Trigonal Na3LaCl6 from first principles

The starting structure is a calculated one from the Alexandria database (agm002165452).

How was it computed?
The geometry is from r2SCAN (our DFT code, 500 eV cutoff) under symmetry constraints. Values from the hybrid HSE06 (our DFT code), PBEsol (our DFT code) and the machine-learned potential SevenNet-0+D3(BJ) follow a separate relaxation.

Computing times, on virtual CPUs of a shared AMD EPYC server
Method | k-points | One run
r2SCAN (our DFT code) | 4×4×4 | 32 s on 1 CPU
r2SCAN (VASP) | 4×4×4 | not given
PBEsol (our DFT code) | 4×4×4 | 21 s on 1 CPU
mBEEF (VASP) | 4×4×4 | not given
r2SCAN+rVV10 (our DFT code) | 4×4×4 | 19 s on 1 CPU
HSE06 (our DFT code) | 4×4×4 | 48 s on 2 CPUs
HSE12s (VASP) | 2×2×2 | not given
SevenNet-0+D3(BJ) | n/a | under 1 s on 1 CPU
One run is the wall time to compute the 10-atom cell from scratch, at fixed geometry with those k-points, plus any analysis of its bands, orbitals and charges, which differs between methods. Semilocal runs correct the energies, forces and stresses of HSE12s (VASP) for a coarse k-mesh, and a single run's time leaves them out.

Where are the atoms?
data_Na3LaCl6
_symmetry_space_group_name_H-M 'R-3'
_symmetry_Int_Tables_number 148
_cell_length_a 7.005
_cell_length_b 7.005
_cell_length_c 19.981
_cell_angle_alpha 90
_cell_angle_beta 90
_cell_angle_gamma 120
loop_
_atom_site_label
_atom_site_fract_x
_atom_site_fract_y
_atom_site_fract_z
Na1 0 0 0
Na2 0 0 0.3104
Cl1 0.018 0.368 0.2564
La1 0 0 0.5

Na has 6 Cl at 2.74 to 2.94 Å; La has 6 Cl at 2.80 Å.

What does the calculation predict?
Property | r2SCAN | HSE06 | PBEsol | SevenNet-0+D3(BJ)
Band gap (eV) | 5.16 | 6.74 | 4.72 | n/a
Formation energy (eV/atom) | −2.327 | −2.193 | −2.063 | −2.203
Volume per atom (Å³) | 28.31 | 28.94 | 28.08 | 27.69
Bulk modulus (GPa) | n/a | n/a | 20 | 21
Harmonic-mean hole mass (m_e) | 3.22 | n/a | 3.32 | n/a
Shear modulus (GPa) | n/a | n/a | 8 | 9
Debye temperature from elasticity (K) | n/a | n/a | 201 | 205

In r2SCAN the gap is nearly direct; the valence edge is mainly Cl p; the conduction edge is mainly La f.

What is known of its stability?
At 0 K, PBEsol finds no imaginary vibration at the zone centre.